Relaxed structures: In4P2AsSb

In In4P2AsSb, one In atom in 16 (next to 3 P and 1 Sb) was replaced by Zn, Ga or Ge. All runs used one cell of 32 atoms, in which the atoms and the lattice relaxed.

In4P2AsSb (P3m1), relaxed in r2SCAN+D3(BJ)-ATM:
{"group": "P3m1", "cell": {"a": 4.298, "c": 14.181}, "sites": [["As", "1b", "1/3", "2/3", 0.3022], ["In", "1b", "1/3", "2/3", 0.0034], ["In", "1b", "1/3", "2/3", 0.4872], ["In", "1c", "2/3", "1/3", 0.2396], ["In", "1c", "2/3", "1/3", 0.7675], ["P", "1b", "1/3", "2/3", 0.8224], ["P", "1c", "2/3", "1/3", 0.059], ["Sb", "1c", "2/3", "1/3", 0.5685]]}

In4P2AsSb (P3m1), relaxed in r2SCAN0:
{"group": "P3m1", "cell": {"a": 4.287, "c": 14.091}, "sites": [["As", "1c", "2/3", "1/3", 0.6973], ["In", "1a", 0, 0, 0.2342], ["In", "1a", 0, 0, 0.7595], ["In", "1c", "2/3", "1/3", 0.5111], ["In", "1c", "2/3", "1/3", 0.9965], ["P", "1a", 0, 0, 0.9409], ["P", "1c", "2/3", "1/3", 0.178], ["Sb", "1a", 0, 0, 0.4325]]}

Zn substituting for In (next to 3 P and 1 Sb) in In4P2AsSb (P3m1), 1 in 16, spin-polarized, relaxed in r2SCAN:
{"group": "P3m1", "cell": {"a": 8.531, "c": 14.274}, "sites": [["As", "1b", "1/3", "2/3", 0.6976], ["As", "3d", 0.3324, 0.1662, 0.6978], ["In", "1a", 0, 0, 0.7641], ["In", "1b", "1/3", "2/3", 0.5139], ["In", "1b", "1/3", "2/3", 0.9979], ["In", "3d", 0.3234, 0.1617, 0.5146], ["In", "3d", 0.3325, 0.1663, 0.0011], ["In", "3d", 0.5001, 0.0002, 0.7627], ["In", "3d", 0.5024, 0.0048, 0.2279], ["P", "1a", 0, 0, 0.9422], ["P", "1b", "1/3", "2/3", 0.178], ["P", "3d", 0.3193, 0.1597, 0.1804], ["P", "3d", 0.5005, 0.001, 0.9419], ["Sb", "1a", 0, 0, 0.4163], ["Sb", "3d", 0.5015, 0.0029, 0.4292], ["Zn", "1a", 0, 0, 0.223]]}

Zn substituting for In (next to 3 P and 1 Sb) in In4P2AsSb (P3m1), 1 in 16, spin-polarized, relaxed in PBEsol:
{"group": "P3m1", "cell": {"a": 8.483, "c": 14.222}, "sites": [["As", "1b", "1/3", "2/3", 0.6973], ["As", "3d", 0.3322, 0.1661, 0.698], ["In", "1a", 0, 0, 0.7649], ["In", "1b", "1/3", "2/3", 0.5137], ["In", "1b", "1/3", "2/3", 0.9981], ["In", "3d", 0, 0.5, 0.7632], ["In", "3d", 0.3221, 0.161, 0.5151], ["In", "3d", 0.3326, 0.1663, 0.0013], ["In", "3d", 0.5024, 0.0049, 0.2273], ["P", "1a", 0, 0, 0.9428], ["P", "1b", "1/3", "2/3", 0.1781], ["P", "3d", 0.3183, 0.1591, 0.1807], ["P", "3d", 0.5005, 0.0011, 0.9422], ["Sb", "1a", 0, 0, 0.4142], ["Sb", "3d", 0.5019, 0.0039, 0.4284], ["Zn", "1a", 0, 0, 0.222]]}

Zn substituting for In (next to 3 P and 1 Sb) in In4P2AsSb (P3m1), 1 in 16, spin-polarized, relaxed in r2SCAN+D3(BJ)-ATM:
{"group": "P3m1", "cell": {"a": 8.494, "c": 14.222}, "sites": [["As", "1b", "1/3", "2/3", 0.6975], ["As", "3d", 0.3323, 0.1662, 0.6978], ["In", "1a", 0, 0, 0.7643], ["In", "1b", "1/3", "2/3", 0.5139], ["In", "1b", "1/3", "2/3", 0.998], ["In", "3d", 0.3231, 0.1616, 0.5147], ["In", "3d", 0.3325, 0.1662, 0.0012], ["In", "3d", 0.5001, 0.0002, 0.7628], ["In", "3d", 0.5024, 0.0048, 0.2278], ["P", "1a", 0, 0, 0.9423], ["P", "1b", "1/3", "2/3", 0.1781], ["P", "3d", 0.319, 0.1595, 0.1806], ["P", "3d", 0.5005, 0.0011, 0.942], ["Sb", "1a", 0, 0, 0.4157], ["Sb", "3d", 0.5015, 0.0031, 0.4289], ["Zn", "1a", 0, 0, 0.223]]}

Ga substituting for In (next to 3 P and 1 Sb) in In4P2AsSb (P3m1), 1 in 16, relaxed in r2SCAN:
{"group": "P3m1", "cell": {"a": 8.591, "c": 14.182}, "sites": [["As", "1b", "1/3", "2/3", 0.6996], ["As", "3d", 0.3323, 0.1662, 0.696], ["Ga", "1a", 0, 0, 0.231], ["In", "1a", 0, 0, 0.7602], ["In", "1b", "1/3", "2/3", 0.5144], ["In", "1b", "1/3", "2/3", 0.9956], ["In", "3d", 0.0013, 0.5007, 0.233], ["In", "3d", 0.3289, 0.1644, 0.5102], ["In", "3d", 0.3309, 0.1654, 0.9991], ["In", "3d", 0.5008, 0.0016, 0.7605], ["P", "1a", 0, 0, 0.9405], ["P", "1b", "1/3", "2/3", 0.1766], ["P", "3d", 0.3189, 0.1594, 0.181], ["P", "3d", 0.5009, 0.0019, 0.9421], ["Sb", "1a", 0, 0, 0.421], ["Sb", "3d", 0.0008, 0.5004, 0.4319]]}

Ga substituting for In (next to 3 P and 1 Sb) in In4P2AsSb (P3m1), 1 in 16, relaxed in PBEsol:
{"group": "P3m1", "cell": {"a": 8.554, "c": 14.091}, "sites": [["As", "1b", "1/3", "2/3", 0.7001], ["As", "3d", 0.3322, 0.1661, 0.6967], ["Ga", "1a", 0, 0, 0.2284], ["In", "1a", 0, 0, 0.7615], ["In", "1b", "1/3", "2/3", 0.5147], ["In", "1b", "1/3", "2/3", 0.995], ["In", "3d", 0.0009, 0.5005, 0.2309], ["In", "3d", 0.3284, 0.1642, 0.5109], ["In", "3d", 0.3311, 0.1656, 0.9988], ["In", "3d", 0.5008, 0.0017, 0.7615], ["P", "1a", 0, 0, 0.9418], ["P", "1b", "1/3", "2/3", 0.1767], ["P", "3d", 0.3193, 0.1596, 0.1813], ["P", "3d", 0.501, 0.002, 0.943], ["Sb", "1a", 0, 0, 0.4198], ["Sb", "3d", 0.0004, 0.5002, 0.4309]]}

Ga substituting for In (next to 3 P and 1 Sb) in In4P2AsSb (P3m1), 1 in 16, relaxed in r2SCAN+D3(BJ)-ATM:
{"group": "P3m1", "cell": {"a": 8.553, "c": 14.129}, "sites": [["As", "1b", "1/3", "2/3", 0.6998], ["As", "3d", 0.3323, 0.1661, 0.696], ["Ga", "1a", 0, 0, 0.231], ["In", "1a", 0, 0, 0.7603], ["In", "1b", "1/3", "2/3", 0.5147], ["In", "1b", "1/3", "2/3", 0.9955], ["In", "3d", 0.0012, 0.5006, 0.2329], ["In", "3d", 0.3288, 0.1644, 0.5102], ["In", "3d", 0.3309, 0.1654, 0.9992], ["In", "3d", 0.5009, 0.0018, 0.7606], ["P", "1a", 0, 0, 0.9406], ["P", "1b", "1/3", "2/3", 0.1765], ["P", "3d", 0.3188, 0.1594, 0.181], ["P", "3d", 0.501, 0.0019, 0.9421], ["Sb", "1a", 0, 0, 0.4207], ["Sb", "3d", 0.0009, 0.5005, 0.4317]]}

Ga substituting for In (next to 3 P and 1 Sb) in In4P2AsSb (P3m1), 1 in 16, relaxed in r2SCAN0:
{"group": "P3m1", "cell": {"a": 8.532, "c": 14.031}, "sites": [["As", "1b", "1/3", "2/3", 0.6993], ["As", "3d", 0.3322, 0.1661, 0.6954], ["Ga", "1a", 0, 0, 0.2334], ["In", "1a", 0, 0, 0.7593], ["In", "1b", "1/3", "2/3", 0.513], ["In", "1b", "1/3", "2/3", 0.9951], ["In", "3d", 0.0023, 0.5012, 0.2353], ["In", "3d", 0.3294, 0.1647, 0.5084], ["In", "3d", 0.3308, 0.1654, 0.9987], ["In", "3d", 0.5009, 0.0018, 0.7595], ["P", "1a", 0, 0, 0.9404], ["P", "1b", "1/3", "2/3", 0.1767], ["P", "3d", 0.3195, 0.1597, 0.1812], ["P", "3d", 0.5009, 0.0019, 0.9418], ["Sb", "1a", 0, 0, 0.4222], ["Sb", "3d", 0.0011, 0.5005, 0.4332]]}

Ge substituting for In (next to 3 P and 1 Sb) in In4P2AsSb (P3m1), 1 in 16, spin-polarized, relaxed in r2SCAN:
{"group": "P3m1", "cell": {"a": 8.633, "c": 14.125}, "sites": [["As", "1b", "1/3", "2/3", 0.7007], ["As", "3d", 0.3317, 0.1659, 0.6962], ["Ge", "1a", 0, 0, 0.2285], ["In", "1a", 0, 0, 0.7608], ["In", "1b", "1/3", "2/3", 0.5151], ["In", "1b", "1/3", "2/3", 0.995], ["In", "3d", 0.0016, 0.5008, 0.233], ["In", "3d", 0.331, 0.1655, 0.5092], ["In", "3d", 0.3318, 0.1659, 0.9983], ["In", "3d", 0.501, 0.002, 0.7602], ["P", "1a", 0, 0, 0.942], ["P", "1b", "1/3", "2/3", 0.1769], ["P", "3d", 0.3239, 0.1619, 0.1815], ["P", "3d", 0.5009, 0.0018, 0.9425], ["Sb", "1a", 0, 0, 0.4214], ["Sb", "3d", 0.0021, 0.501, 0.4324]]}

Ge substituting for In (next to 3 P and 1 Sb) in In4P2AsSb (P3m1), 1 in 16, spin-polarized, relaxed in PBEsol:
{"group": "P3m1", "cell": {"a": 8.586, "c": 14.059}, "sites": [["As", "1b", "1/3", "2/3", 0.7007], ["As", "3d", 0.3316, 0.1658, 0.6967], ["Ge", "1a", 0, 0, 0.2265], ["In", "1a", 0, 0, 0.7621], ["In", "1b", "1/3", "2/3", 0.5151], ["In", "1b", "1/3", "2/3", 0.9952], ["In", "3d", 0.0004, 0.5002, 0.2315], ["In", "3d", 0.3302, 0.1651, 0.5098], ["In", "3d", 0.3324, 0.1662, 0.9986], ["In", "3d", 0.501, 0.002, 0.7609], ["P", "1a", 0, 0, 0.9432], ["P", "1b", "1/3", "2/3", 0.1772], ["P", "3d", 0.3247, 0.1623, 0.1815], ["P", "3d", 0.5009, 0.0017, 0.9429], ["Sb", "1a", 0, 0, 0.4203], ["Sb", "3d", 0.0017, 0.5008, 0.4314]]}

Ge substituting for In (next to 3 P and 1 Sb) in In4P2AsSb (P3m1), 1 in 16, spin-polarized, relaxed in r2SCAN+D3(BJ)-ATM:
{"group": "P3m1", "cell": {"a": 8.599, "c": 14.067}, "sites": [["As", "1b", "1/3", "2/3", 0.7005], ["As", "3d", 0.3316, 0.1658, 0.6962], ["Ge", "1a", 0, 0, 0.2281], ["In", "1a", 0, 0, 0.7611], ["In", "1b", "1/3", "2/3", 0.5147], ["In", "1b", "1/3", "2/3", 0.995], ["In", "3d", 0.0014, 0.5007, 0.2329], ["In", "3d", 0.3305, 0.1653, 0.5093], ["In", "3d", 0.3319, 0.166, 0.9984], ["In", "3d", 0.501, 0.002, 0.7602], ["P", "1a", 0, 0, 0.9424], ["P", "1b", "1/3", "2/3", 0.1771], ["P", "3d", 0.3238, 0.1619, 0.1816], ["P", "3d", 0.5009, 0.0018, 0.9426], ["Sb", "1a", 0, 0, 0.4208], ["Sb", "3d", 0.0016, 0.5008, 0.4322]]}
